Relaxed structures: HfTi3O8

In HfTi3O8, every Hf atom was replaced by Ge or Zr. Each began in the structure of HfTi3O8, and the atoms and the lattice relaxed within its symmetry.

HfTi3O8 (C222), relaxed in optB88-vdW (CP2K):
{"group": "C222", "cell": {"a": 5.437, "b": 9.874, "c": 5.442}, "sites": [["Hf", "2a", 0, 0, 0], ["O", "4g", 0, 0.2118, 0], ["O", "4h", 0, 0.2914, 0.5], ["O", "8l", 0.2437, 0.4523, 0.7421], ["Ti", "2c", 0, 0.5, 0.5], ["Ti", "4k", 0.25, 0.25, 0.7453]]}

GeTi3O8 (C222), relaxed in PBEsol (VASP):
{"group": "C222", "cell": {"a": 5.293, "b": 9.596, "c": 5.292}, "sites": [["Ge", "2a", 0, 0, 0], ["O", "4g", 0, 0.1991, 0], ["O", "4h", 0, 0.2957, 0.5], ["O", "8l", 0.248, 0.0417, 0.7537], ["Ti", "2c", 0, 0.5, 0.5], ["Ti", "4k", 0.25, 0.25, 0.7496]]}

ZrTi3O8 (C222), relaxed in optB88-vdW (CP2K):
{"group": "C222", "cell": {"a": 5.454, "b": 9.948, "c": 5.462}, "sites": [["O", "4g", 0, 0.214, 0], ["O", "4h", 0, 0.2908, 0.5], ["O", "8l", 0.2419, 0.4505, 0.7398], ["Ti", "2c", 0, 0.5, 0.5], ["Ti", "4k", 0.25, 0.25, 0.7443], ["Zr", "2a", 0, 0, 0]]}

GeTi3O8 (C222), held on the lattice of HfTi3O8, relaxed in PBEsol (VASP):
{"group": "C222", "cell": {"a": 5.397, "b": 9.84, "c": 5.403}, "sites": [["Ge", "2a", 0, 0, 0], ["O", "4g", 0, 0.196, 0], ["O", "4h", 0, 0.2982, 0.5], ["O", "8l", 0.2489, 0.0452, 0.7529], ["Ti", "2c", 0, 0.5, 0.5], ["Ti", "4k", 0.25, 0.25, 0.7488]]}

GeTi3O8 (C222), held on the lattice of HfTi3O8, relaxed in optB88-vdW (CP2K):
{"group": "C222", "cell": {"a": 5.437, "b": 9.874, "c": 5.442}, "sites": [["Ge", "2a", 0, 0, 0], ["O", "4g", 0, 0.1976, 0], ["O", "4h", 0, 0.2974, 0.5], ["O", "8l", 0.2499, 0.045, 0.7525], ["Ti", "2c", 0, 0.5, 0.5], ["Ti", "4k", 0.25, 0.25, 0.7485]]}
